Relaxed structures: BaZn2Bi2

The amount of P in BaZn2Bi2 was varied, by putting it in place of one Bi atom in cells of 25 and 10 atoms. In each cell the atoms and the lattice relaxed.

BaZn2Bi2 (I4/mmm), relaxed in r2SCAN+D4:
{"group": "I4/mmm", "cell": {"a": 5.056, "c": 10.96}, "sites": [["Ba", "2a", 0, 0, 0], ["Bi", "4d", 0, 0.5, 0.25], ["Zn", "4e", 0, 0, 0.3893]]}

BaZn2Bi2 (I4/mmm), relaxed in HSE06:
{"group": "I4/mmm", "cell": {"a": 5.083, "c": 11.093}, "sites": [["Ba", "2a", 0, 0, 0], ["Bi", "4d", 0, 0.5, 0.25], ["Zn", "4e", 0, 0, 0.3886]]}

P substituting for Bi in BaZn2Bi2 (I4/mmm), 10% P, relaxed in r2SCAN:
{"group": "I-4", "cell": {"a": 11.299, "c": 10.803}, "sites": [["Ba", "2b", 0, 0, 0.5], ["Ba", "8g", 0.0938, 0.304, 0.9921], ["Bi", "2c", 0, 0.5, 0.25], ["Bi", "8g", 0.1069, 0.7964, 0.2518], ["Bi", "8g", 0.1098, 0.8095, 0.7478], ["P", "2d", 0, 0.5, 0.75], ["Zn", "4e", 0, 0, 0.1123], ["Zn", "8g", 0.0831, 0.3264, 0.6301], ["Zn", "8g", 0.0952, 0.3053, 0.403]]}

P substituting for Bi in BaZn2Bi2 (I4/mmm), 10% P, relaxed in PBEsol:
{"group": "I-4", "cell": {"a": 11.147, "c": 10.679}, "sites": [["Ba", "2b", 0, 0, 0.5], ["Ba", "8g", 0.094, 0.3041, 0.9918], ["Bi", "2c", 0, 0.5, 0.25], ["Bi", "8g", 0.1055, 0.7965, 0.2521], ["Bi", "8g", 0.1087, 0.8088, 0.7482], ["P", "2d", 0, 0.5, 0.75], ["Zn", "4e", 0, 0, 0.1126], ["Zn", "8g", 0.0841, 0.3253, 0.6309], ["Zn", "8g", 0.0961, 0.3044, 0.4031]]}

P substituting for Bi in BaZn2Bi2 (I4/mmm), 10% P, relaxed in r2SCAN+D4:
{"group": "I-4", "cell": {"a": 11.249, "c": 10.745}, "sites": [["Ba", "2b", 0, 0, 0.5], ["Ba", "8g", 0.0939, 0.3039, 0.9923], ["Bi", "2c", 0, 0.5, 0.25], ["Bi", "8g", 0.107, 0.7965, 0.2518], ["Bi", "8g", 0.1093, 0.8093, 0.7478], ["P", "2d", 0, 0.5, 0.75], ["Zn", "4e", 0, 0, 0.1125], ["Zn", "8g", 0.0835, 0.3261, 0.6299], ["Zn", "8g", 0.0952, 0.3049, 0.4026]]}

P substituting for Bi in BaZn2Bi2 (I4/mmm), 10% P, relaxed in HSE06:
{"group": "I-4", "cell": {"a": 11.299, "c": 10.902}, "sites": [["Ba", "2b", 0, 0, 0.5], ["Ba", "8g", 0.0942, 0.3039, 0.9918], ["Bi", "2c", 0, 0.5, 0.25], ["Bi", "8g", 0.1073, 0.7952, 0.2518], ["Bi", "8g", 0.1105, 0.8109, 0.7477], ["P", "2d", 0, 0.5, 0.75], ["Zn", "4e", 0, 0, 0.1127], ["Zn", "8g", 0.083, 0.3263, 0.6317], ["Zn", "8g", 0.095, 0.3053, 0.4037]]}

P substituting for Bi in BaZn2Bi2 (I4/mmm), 25% P, relaxed in r2SCAN:
10
Lattice="-2.3869 -2.3869 5.3082 2.3869 2.3869 5.3082 -5.2032 5.2032 0" pbc="T T T"
Ba -0.052 0.052 0
Zn -2.307 2.575 1.228
Bi -2.494 0.107 2.654
P -0.107 2.494 2.654
Bi -5.096 2.709 2.654
Bi -2.709 5.096 2.654
Zn -0.027 0.295 4.08
Ba -2.55 2.55 5.308
Zn -0.295 0.027 6.536
Zn -2.575 2.307 9.389

P substituting for Bi in BaZn2Bi2 (I4/mmm), 25% P, relaxed in PBEsol:
10
Lattice="-2.3895 -2.3895 5.2514 2.3895 2.3895 5.2514 -5.0513 5.0513 0" pbc="T T T"
Ba -0.045 0.045 0
Zn -2.244 2.513 1.214
Bi -2.458 0.068 2.626
P -0.068 2.458 2.626
Bi -4.983 2.594 2.626
Bi -2.594 4.983 2.626
Zn -0.013 0.281 4.037
Ba -2.481 2.481 5.251
Zn -0.281 0.013 6.466
Zn -2.513 2.244 9.288

P substituting for Bi in BaZn2Bi2 (I4/mmm), 25% P, relaxed in r2SCAN+D4:
10
Lattice="-2.3791 -2.3791 5.2868 2.3791 2.3791 5.2868 -5.1736 5.1736 0" pbc="T T T"
Ba -0.051 0.051 0
Zn -2.297 2.563 1.222
Bi -2.483 0.104 2.643
P -0.104 2.483 2.643
Bi -5.07 2.691 2.643
Bi -2.691 5.07 2.643
Zn -0.024 0.29 4.064
Ba -2.536 2.536 5.287
Zn -0.29 0.024 6.509
Zn -2.563 2.297 9.351

P substituting for Bi in BaZn2Bi2 (I4/mmm), 25% P, relaxed in HSE06:
10
Lattice="-2.373 -2.373 5.3419 2.373 2.373 5.3419 -5.2485 5.2485 0" pbc="T T T"
Ba -0.055 0.055 0
Zn -2.33 2.603 1.245
Bi -2.499 0.126 2.671
P -0.126 2.499 2.671
Bi -5.123 2.75 2.671
Bi -2.75 5.123 2.671
Zn -0.021 0.294 4.097
Ba -2.569 2.569 5.342
Zn -0.294 0.021 6.587
Zn -2.603 2.33 9.439
